Relaxed structures: LaCuW2O8

In LaCuW2O8, one O atom in 16 (site 7 of 8) was replaced by N, F or P. All runs used one cell of 24 atoms, in which the atoms and the lattice relaxed.

LaCuW2O8 (P-1), relaxed in HSE06:
{"group": "P-1", "cell": {"a": 7.248, "b": 7.484, "c": 7.648, "alpha": 115.21, "beta": 115.32, "gamma": 91.17}, "sites": [["Cu", "2i", 0.2252, 0.697, 0.9731], ["La", "2i", 0.1808, 0.2826, 0.4554], ["O", "2i", 0.0606, 0.3085, 0.0952], ["O", "2i", 0.1501, 0.9946, 0.8075], ["O", "2i", 0.1787, 0.6483, 0.559], ["O", "2i", 0.1957, 0.3631, 0.8175], ["O", "2i", 0.2919, 0.9858, 0.5183], ["O", "2i", 0.3931, 0.1693, 0.2575], ["O", "2i", 0.4637, 0.5239, 0.2584], ["O", "2i", 0.4832, 0.8294, 0.0118], ["W", "2i", 0.2727, 0.2967, 0.031], ["W", "2i", 0.3544, 0.8983, 0.7088]]}

LaCuW2O8 (P-1), relaxed in PBEsol:
{"group": "P-1", "cell": {"a": 7.198, "b": 7.418, "c": 7.624, "alpha": 114.95, "beta": 115.5, "gamma": 91.21}, "sites": [["Cu", "2i", 0.2225, 0.6775, 0.9527], ["La", "2i", 0.1782, 0.2832, 0.4539], ["O", "2i", 0.05, 0.3108, 0.09], ["O", "2i", 0.1489, 0.9966, 0.8063], ["O", "2i", 0.178, 0.6479, 0.555], ["O", "2i", 0.2015, 0.37, 0.8187], ["O", "2i", 0.2959, 0.993, 0.5194], ["O", "2i", 0.3857, 0.1668, 0.2527], ["O", "2i", 0.4646, 0.5288, 0.268], ["O", "2i", 0.4778, 0.8247, 0.0064], ["W", "2i", 0.2709, 0.2994, 0.0346], ["W", "2i", 0.3574, 0.902, 0.7108]]}

LaCuW2O8 (P-1), relaxed in r2SCAN:
{"group": "P-1", "cell": {"a": 7.236, "b": 7.452, "c": 7.653, "alpha": 115.32, "beta": 115.43, "gamma": 91.01}, "sites": [["Cu", "2i", 0.2251, 0.6912, 0.9658], ["La", "2i", 0.1797, 0.2823, 0.4537], ["O", "2i", 0.0521, 0.3091, 0.0883], ["O", "2i", 0.1495, 0.9962, 0.804], ["O", "2i", 0.1802, 0.6476, 0.5565], ["O", "2i", 0.1989, 0.3713, 0.8192], ["O", "2i", 0.2945, 0.9859, 0.5138], ["O", "2i", 0.3882, 0.1681, 0.253], ["O", "2i", 0.4612, 0.5291, 0.2639], ["O", "2i", 0.4813, 0.826, 0.0115], ["W", "2i", 0.2704, 0.2999, 0.0313], ["W", "2i", 0.3566, 0.9003, 0.7074]]}

N substituting for O (site 7 of 8) in LaCuW2O8 (P-1), 1 in 16, spin-polarized, relaxed in HSE06:
24
Lattice="7.1601 -0.0447 -0.0007 -0.0908 7.3979 0.0462 -3.294 -3.1498 6.1183" pbc="T T T"
O 3.332 6.118 0.107
W 1.805 2.196 0.209
Cu 5.369 2.2 0.296
Cu 1.653 4.868 0.413
O -0.02 1.92 0.54
O 5.097 3.979 1.065
O 5.401 6.743 1.235
O 1.955 0.497 1.546
N 2.279 3.307 1.492
W 3.657 -0.187 1.72
O 4.445 1.23 2.554
La -0.2 0.615 2.826
O 3.472 -1.416 2.929
O 0.323 5.638 3.24
O -0.563 2.995 3.391
La 3.959 3.549 3.361
W 0.046 4.348 4.38
O 1.459 1.213 4.549
O 1.857 3.816 4.677
O -1.363 0.022 4.825
O -1.684 4.724 4.933
O 3.778 2.224 5.627
W 2.026 2.158 5.94
O 0.425 -1.77 6.041

N substituting for O (site 7 of 8) in LaCuW2O8 (P-1), 1 in 16, spin-polarized, relaxed in PBEsol:
24
Lattice="7.0881 -0.0346 -0.051 -0.0799 7.3846 0.0763 -3.308 -3.1242 6.0977" pbc="T T T"
W 1.76 2.16 0.144
O 3.272 6.068 0.088
Cu 5.281 2.293 0.277
Cu 1.748 4.812 0.39
O -0.029 1.936 0.473
O 5.435 -0.61 1.137
O 4.988 4.056 1.14
O 1.89 0.498 1.505
N 2.221 3.334 1.469
W 3.614 -0.177 1.691
O 4.352 1.229 2.59
La -0.213 0.672 2.773
O 3.414 -1.448 2.877
O 0.307 5.685 3.231
La 3.917 3.539 3.344
O -0.596 3.017 3.383
W 0.04 4.383 4.379
O 1.437 1.207 4.524
O 1.83 3.801 4.659
O -1.383 0.044 4.756
O -1.73 4.743 4.926
O 3.79 2.213 5.681
W 1.999 2.165 5.932
O 0.367 -1.788 6.008

N substituting for O (site 7 of 8) in LaCuW2O8 (P-1), 1 in 16, spin-polarized, relaxed in r2SCAN:
24
Lattice="7.1336 -0.0337 -0.0357 -0.0792 7.4239 0.0587 -3.3166 -3.1559 6.1047" pbc="T T T"
O 3.301 6.101 0.103
W 1.781 2.179 0.151
Cu 5.335 2.264 0.239
Cu 1.735 4.884 0.414
O -0.011 1.918 0.464
O 5.048 4.06 1.118
O 5.457 -0.624 1.168
O 1.919 0.494 1.512
N 2.216 3.352 1.457
W 3.635 -0.179 1.717
O 4.378 1.236 2.588
La -0.2 0.657 2.779
O 3.429 -1.429 2.917
O 0.325 5.674 3.195
La 3.935 3.562 3.345
O -0.573 3.014 3.384
W 0.052 4.393 4.358
O 1.474 1.206 4.537
O 1.838 3.813 4.666
O -1.391 0.038 4.78
O -1.712 4.755 4.898
O 3.805 2.24 5.688
W 2.019 2.163 5.946
O 0.376 -1.806 6.005

F substituting for O (site 7 of 8) in LaCuW2O8 (P-1), 1 in 16, spin-polarized, relaxed in HSE06:
24
Lattice="7.2459 -0.0492 -0.0039 -0.0965 7.496 0.0236 -3.3344 -3.2081 6.0747" pbc="T T T"
W 1.802 2.005 0.084
Cu 5.516 2.059 0.135
O 3.386 6.168 0.083
O 0.067 1.959 0.695
O 5.102 4.136 1.133
O 5.528 -0.626 1.166
O 2.013 0.47 1.563
F 2.271 3.242 1.678
W 3.73 -0.205 1.752
O 4.467 1.174 2.668
La -0.205 0.668 2.775
O 3.536 -1.49 2.905
O 0.304 5.719 3.15
La 4.047 3.562 3.317
O -0.654 3.072 3.44
W 0.134 4.439 4.313
O 1.407 1.19 4.514
O 1.853 3.815 4.516
O -1.753 4.885 4.843
O -1.229 0.143 5.04
O 3.726 2.234 5.552
Cu -1.666 2.062 5.929
W 1.969 2.123 5.915
O 0.427 -1.942 5.967

F substituting for O (site 7 of 8) in LaCuW2O8 (P-1), 1 in 16, spin-polarized, relaxed in PBEsol:
24
Lattice="7.189 -0.0545 0.0031 -0.1016 7.439 -0.0067 -3.3 -3.2054 6.0585" pbc="T T T"
O 3.349 6.107 0.023
W 1.713 1.947 0.138
Cu 5.339 2.229 0.344
O -0.026 1.957 0.567
O 5.064 4.064 1.114
O 5.505 -0.637 1.168
O 1.953 0.502 1.553
F 2.306 3.215 1.597
W 3.686 -0.248 1.746
O 4.441 1.179 2.668
La -0.269 0.608 2.827
O 3.486 -1.543 2.905
O 0.356 5.707 3.146
La 4.05 3.493 3.289
O -0.615 3.031 3.384
W 0.16 4.4 4.306
O 1.418 1.148 4.442
O 1.892 3.758 4.498
O -1.741 4.837 4.807
O -1.259 0.112 5.019
O 3.785 2.176 5.526
Cu -1.575 1.941 5.744
W 2.008 2.083 5.853
O 0.425 -1.919 5.996

F substituting for O (site 7 of 8) in LaCuW2O8 (P-1), 1 in 16, spin-polarized, relaxed in r2SCAN:
24
Lattice="7.2261 -0.0389 -0.0032 -0.0857 7.4641 -0.0138 -3.3295 -3.2295 6.0748" pbc="T T T"
O 3.381 6.125 0.045
W 1.75 1.998 0.095
Cu 5.421 2.168 0.236
O 0.017 1.959 0.617
O 5.097 4.066 1.091
O 5.511 -0.642 1.188
O 1.975 0.48 1.54
F 2.269 3.283 1.62
W 3.688 -0.235 1.757
O 4.438 1.17 2.666
La -0.234 0.612 2.802
O 3.488 -1.509 2.933
O 0.368 5.685 3.096
La 4.048 3.527 3.289
O -0.614 3.032 3.394
W 0.163 4.411 4.28
O 1.453 1.15 4.455
O 1.887 3.773 4.514
O -1.731 4.861 4.778
O -1.229 0.137 5.027
O 3.778 2.184 5.563
Cu -1.615 1.975 5.846
W 2.006 2.075 5.881
O 0.415 -1.936 5.981

P substituting for O (site 7 of 8) in LaCuW2O8 (P-1), 1 in 16, spin-polarized, relaxed in HSE06:
24
Lattice="7.1481 0.0278 0.1374 -0.0156 7.5606 0.1507 -3.2053 -3.1694 6.1934" pbc="T T T"
Cu 1.754 5.046 0.339
O 3.509 6.301 0.27
O -0.075 1.91 0.533
Cu 4.453 2.878 0.586
O 5.568 -0.55 1.243
O 5.346 4.336 1.437
O 1.975 0.431 1.626
P 2.37 3.441 1.656
W 3.74 -0.116 1.815
O 4.492 1.293 2.698
La -0.137 0.681 2.853
O 3.617 -1.391 2.986
O 0.452 5.808 3.523
O -0.372 3.117 3.703
La 4.324 3.722 3.727
O -1.455 -0.123 4.74
W 0.356 4.491 4.653
O 1.551 1.307 4.946
O 2.108 3.95 4.852
O -1.512 4.779 5.236
O 3.977 2.404 5.811
O 0.478 -1.872 6.132
W -1.619 -1.15 6.179
W 2.227 2.332 6.237

P substituting for O (site 7 of 8) in LaCuW2O8 (P-1), 1 in 16, spin-polarized, relaxed in PBEsol:
24
Lattice="7.0959 0.0223 0.1183 -0.0214 7.3964 0.1745 -3.1966 -3.0784 6.1914" pbc="T T T"
Cu 1.898 4.75 0.168
O 3.444 6.102 0.257
O -0.12 1.887 0.503
Cu 4.22 2.988 0.541
O 5.525 -0.529 1.216
O 5.293 4.23 1.516
O 1.928 0.434 1.57
W 3.699 -0.125 1.787
P 2.229 3.388 1.791
O 4.416 1.285 2.711
La -0.151 0.704 2.831
O 3.545 5.979 3.139
O 0.499 -1.632 3.365
O -0.355 3.054 3.701
La 4.3 3.62 3.736
W 0.352 4.438 4.682
O -1.419 0.022 4.763
O 1.543 1.205 4.946
O 2.113 3.859 4.898
O -1.52 4.727 5.22
O 4.004 2.291 5.864
O 0.488 -1.794 6.147
W -1.633 -1.063 6.213
W 2.236 2.263 6.245

P substituting for O (site 7 of 8) in LaCuW2O8 (P-1), 1 in 16, spin-polarized, relaxed in r2SCAN:
24
Lattice="7.0803 0.0314 0.1237 -0.0118 7.5273 0.1511 -3.1892 -3.1574 6.2288" pbc="T T T"
Cu 1.821 4.999 0.289
O 3.45 6.239 0.262
O -0.15 1.927 0.5
Cu 4.423 2.858 0.62
O 5.502 6.975 1.387
O 5.314 4.306 1.455
O 1.925 0.436 1.592
P 2.305 3.439 1.67
W 3.692 -0.129 1.811
O 4.425 1.293 2.706
La -0.131 0.7 2.885
O 3.555 -1.403 2.998
O 0.464 5.813 3.527
O -0.362 3.106 3.727
La 4.277 3.694 3.731
W 0.355 4.502 4.679
O -1.461 -0.076 4.768
O 1.544 1.279 4.945
O 2.102 3.93 4.9
O -1.523 4.781 5.245
O 3.981 2.357 5.86
O 0.472 -1.861 6.162
W -1.659 -1.121 6.21
W 2.218 2.297 6.262
